Relaxed structures: VSnS4

In a sheet of VSnS4, a fraction x of the V atoms was replaced by Ta. Every composition used one cell of 12 atoms with 2 of these sites, and the atoms and the in-plane lattice relaxed.

A sheet of TaVSn2S8, spin-polarized, relaxed in PBEsol (GPAW):
12
Lattice="-6.3102 3.4671 0 0 -6.9342 0 0 0 15.8971" pbc="T T F"
S -0.969 -5.166 6.54
S -4.355 -3.467 6.468
S -0.969 -1.768 6.54
S -4.37 0 6.559
V 0 -3.467 7.949
Sn -3.155 -1.734 7.949
Ta 0 0 7.949
Sn -3.155 1.734 7.949
S -1.94 -3.467 9.339
S -5.341 -1.699 9.357
S -1.955 0 9.429
S -5.341 1.699 9.357

A sheet of TaSnS4, relaxed in PBEsol (GPAW):
12
Lattice="-6.4436 3.4836 0 0 -6.9671 0 0 0 15.9262" pbc="T T F"
S -1.012 -5.225 6.53
S -4.459 -3.484 6.521
S -1.012 -1.742 6.53
S -4.459 0 6.521
Ta 0 -3.484 7.963
Sn -3.222 -1.742 7.963
Ta 0 0 7.963
Sn -3.222 1.742 7.963
S -1.985 -3.484 9.405
S -5.431 -1.742 9.396
S -1.985 0 9.405
S -5.431 1.742 9.396
